Relaxed structures: Pb2HfRuO6

A uniaxial stress strained Pb2HfRuO6 along [110]. Positive strain is tensile. The atoms and the rest of the lattice relaxed, so that the only stress is the imposed one.

Pb2HfRuO6 (Fm-3m), +0.75% uniaxial strain along [110], spin-polarized, relaxed in PBEsol (VASP):
{"group": "Immm", "cell": {"a": 5.651, "b": 5.716, "c": 8.015}, "sites": [["Hf", "2a", 0, 0, 0], ["O", "4i", 0, 0, 0.2554], ["O", "8n", 0.2449, 0.2443, 0.5], ["Pb", "4j", 0, 0.5, 0.2486], ["Ru", "2c", 0, 0, 0.5]]}

Pb2HfRuO6 (Fm-3m), +1.5% uniaxial strain along [110], spin-polarized, relaxed in PBEsol (VASP):
{"group": "Immm", "cell": {"a": 5.629, "b": 5.758, "c": 8.007}, "sites": [["Hf", "2a", 0, 0, 0], ["O", "4i", 0, 0, 0.2554], ["O", "8n", 0.2454, 0.2438, 0.5], ["Pb", "4j", 0, 0.5, 0.2466], ["Ru", "2c", 0, 0, 0.5]]}

Pb2HfRuO6 (Fm-3m), +2.25% uniaxial strain along [110], spin-polarized, relaxed in PBEsol (VASP):
{"group": "Immm", "cell": {"a": 5.608, "b": 5.801, "c": 8.001}, "sites": [["Hf", "2a", 0, 0, 0], ["O", "4i", 0, 0, 0.2553], ["O", "8n", 0.2465, 0.2427, 0.5], ["Pb", "4j", 0, 0.5, 0.2432], ["Ru", "2c", 0, 0, 0.5]]}

Pb2HfRuO6 (Fm-3m), +2.25% uniaxial strain along [110], spin-polarized, relaxed in PBE (CP2K):
{"group": "Immm", "cell": {"a": 5.683, "b": 5.868, "c": 8.085}, "sites": [["Hf", "2a", 0, 0, 0], ["O", "4i", 0, 0, 0.2538], ["O", "8n", 0.2463, 0.2458, 0.5], ["Pb", "4j", 0, 0.5, 0.2475], ["Ru", "2c", 0, 0, 0.5]]}

Pb2HfRuO6 (Fm-3m), +2.25% uniaxial strain along [110], other dimensions held, spin-polarized, relaxed in PBEsol (VASP):
{"group": "Immm", "cell": {"a": 5.673, "b": 5.801, "c": 8.023}, "sites": [["Hf", "2a", 0, 0, 0], ["O", "4i", 0, 0, 0.2552], ["O", "8n", 0.2489, 0.2404, 0.5], ["Pb", "4j", 0, 0.5, 0.238], ["Ru", "2c", 0, 0, 0.5]]}
